Crystal record: LiCaHfNbO6 (F-43m)

LiCaHfNbO6 was built from KCaZrNbO6 (F-43m) by replacing Zr by Hf, then replacing K by Li.

Quantum ESPRESSO relaxed the cell in PBEsol, with GBRV 1.5 ultrasoft PBEsol pseudopotentials, cutoffs of 45 Ry for the orbitals and 360 Ry for the density, and Gaussian smearing of 0.02 eV. That geometry also served for the hybrid HSE06 (VASP). A copy was also relaxed with the machine-learned potential MACE-MPA-0.

Computing times, on virtual CPUs of a shared server
Method | k-points | One run
PBEsol (Quantum ESPRESSO) | 6×6×6 | 1.8 min on 2 CPUs
HSE06 (VASP) | 3×3×3 | not given
MACE-MPA-0 | n/a | under 1 s on 1 CPU
One run is the wall time to compute the 10-atom cell from scratch, at fixed geometry with those k-points, plus any analysis of its bands, orbitals and charges, which differs between methods.

A machine-learned potential finds that this structure, once disturbed, distorts and gains at least 112 meV per atom.

The crystal is cubic (F-43m). Its primitive cell in fractional coordinates:
a, b, c = 5.661, 5.661, 5.661 Å; α, β, γ = 60°, 60°, 60°
O 0.7549 0.2451 0.2451
O 0.2451 0.7549 0.7549
O 0.2451 0.7549 0.2451
O 0.7549 0.2451 0.7549
O 0.2451 0.2451 0.7549
O 0.7549 0.7549 0.2451
Li 0.25 0.25 0.25
Ca 0.75 0.75 0.75
Hf 0.5 0.5 0.5
Nb 0 0 0

Hf has 6 O at 2.04 Å; Nb has 6 O at 1.96 Å.

At 0 K, PBEsol in the program VASP finds it unstable, with imaginary vibration at the zone centre (down to 209i cm⁻¹).

Property | Method and value
Band gap (eV) | PBEsol gives 2.56, HSE06 gives 3.96
Formation energy (eV/atom) | PBEsol gives −2.916, MACE-MPA-0 gives −2.952
Volume per atom (Å³) | PBEsol gives 12.83, MACE-MPA-0 gives 13.27
Harmonic-mean electron mass (m_e) | PBEsol gives 0.490
Highest TO phonon at Γ (cm⁻¹) | MACE-MPA-0 gives 903

In PBEsol the gap is direct; the valence edge is mainly O p; the conduction edge is mainly Nb d and Hf d.